Relaxed structures: HfNbCN

In strained HfNbCN, one C atom in 7 was replaced by B or Si. All runs used one cell of 28 atoms, in which the atoms and the lattice normal to the strained plane relaxed.

HfNbCN (R3m), under +1.5% of biaxial strain in the (0001) plane, relaxed in PBEsol (VASP):
{"group": "R3m", "cell": {"a": 3.211, "c": 15.406}, "sites": [["C", "3a", 0, 0, 0.7514], ["Hf", "3a", 0, 0, 0.0013], ["N", "3a", 0, 0, 0.2497], ["Nb", "3a", 0, 0, 0.4976]]}

B substituting for C in HfNbCN (R3m), under +1.5% of biaxial strain in the (0001) plane, 1 in 7, relaxed in PBEsol (VASP):
{"group": "R3", "cell": {"a": 8.497, "c": 15.466}, "sites": [["B", "3a", 0, 0, 0.0386], ["C", "9b", 0.0469, 0.8096, 0.7038], ["C", "9b", 0.1435, 0.4296, 0.0371], ["Hf", "3a", 0, 0, 0.2865], ["Hf", "9b", 0.0483, 0.8076, 0.9523], ["Hf", "9b", 0.1425, 0.429, 0.2874], ["N", "3a", 0, 0, 0.5354], ["N", "9b", 0.0495, 0.8109, 0.202], ["N", "9b", 0.1431, 0.4276, 0.5353], ["Nb", "3a", 0, 0, 0.7835], ["Nb", "9b", 0.0474, 0.8092, 0.4499], ["Nb", "9b", 0.1416, 0.4266, 0.7843]]}

Si substituting for C in HfNbCN (R3m), under +1.5% of biaxial strain in the (0001) plane, 1 in 7, relaxed in PBEsol (VASP):
{"group": "R3", "cell": {"a": 8.497, "c": 15.73}, "sites": [["C", "9b", 0.0479, 0.8097, 0.7036], ["C", "9b", 0.1431, 0.4317, 0.0345], ["Hf", "3a", 0, 0, 0.2851], ["Hf", "9b", 0.0482, 0.799, 0.9482], ["Hf", "9b", 0.1452, 0.431, 0.2877], ["N", "3a", 0, 0, 0.5356], ["N", "9b", 0.0545, 0.8124, 0.2016], ["N", "9b", 0.15, 0.4273, 0.5386], ["Nb", "3a", 0, 0, 0.7835], ["Nb", "9b", 0.045, 0.8101, 0.4496], ["Nb", "9b", 0.1111, 0.3953, 0.7857], ["Si", "3a", 0, 0, 0.0473]]}
